Relaxed structures: Li2HfMoO6

Biaxial strain was applied to Li2HfMoO6 in the (0001) plane. Positive strain is tensile. The atoms and the rest of the lattice relaxed, so that the only stress is the imposed one.

Li2HfMoO6 (R3), -1.6% biaxial strain in the (0001) plane, relaxed in PBEsol (Quantum ESPRESSO):
{"group": "R3", "cell": {"a": 5.131, "c": 14.152}, "sites": [["Hf", "3a", 0, 0, 0.1409], ["Li", "3a", 0, 0, 0.3645], ["Li", "3a", 0, 0, 0.651], ["Mo", "3a", 0, 0, 0.8504], ["O", "9b", 0.0011, 0.2938, 0.7545], ["O", "9b", 0.0429, 0.7086, 0.91]]}

Li2HfMoO6 (R3), -0.8% biaxial strain in the (0001) plane, relaxed in PBEsol (Quantum ESPRESSO):
{"group": "R3", "cell": {"a": 5.173, "c": 14.118}, "sites": [["Hf", "3a", 0, 0, 0.1411], ["Li", "3a", 0, 0, 0.3661], ["Li", "3a", 0, 0, 0.6508], ["Mo", "3a", 0, 0, 0.8501], ["O", "9b", 0.0003, 0.6223, 0.5763], ["O", "9b", 0.0042, 0.2947, 0.7543]]}

Li2HfMoO6 (R3), +0.8% biaxial strain in the (0001) plane, relaxed in PBEsol (Quantum ESPRESSO):
{"group": "R3", "cell": {"a": 5.256, "c": 14.064}, "sites": [["Hf", "3a", 0, 0, 0.8587], ["Li", "3a", 0, 0, 0.3492], ["Li", "3a", 0, 0, 0.6307], ["Mo", "3a", 0, 0, 0.1503], ["O", "9b", 0.0472, 0.3702, 0.9127], ["O", "9b", 0.0501, 0.7141, 0.7577]]}

Li2HfMoO6 (R3), +1.6% biaxial strain in the (0001) plane, relaxed in PBEsol (Quantum ESPRESSO):
{"group": "R3", "cell": {"a": 5.298, "c": 14.049}, "sites": [["Hf", "3a", 0, 0, 0.8587], ["Li", "3a", 0, 0, 0.349], ["Li", "3a", 0, 0, 0.6292], ["Mo", "3a", 0, 0, 0.1504], ["O", "9b", 0.0494, 0.3694, 0.9128], ["O", "9b", 0.0527, 0.7155, 0.7581]]}

Li2HfMoO6 (R3), +1.6% biaxial strain in the (0001) plane, other dimensions held, relaxed in PBEsol (Quantum ESPRESSO):
{"group": "R3", "cell": {"a": 5.298, "c": 14.09}, "sites": [["Hf", "3a", 0, 0, 0.8586], ["Li", "3a", 0, 0, 0.3486], ["Li", "3a", 0, 0, 0.6289], ["Mo", "3a", 0, 0, 0.1505], ["O", "9b", 0.0495, 0.3693, 0.9128], ["O", "9b", 0.0528, 0.7155, 0.7583]]}
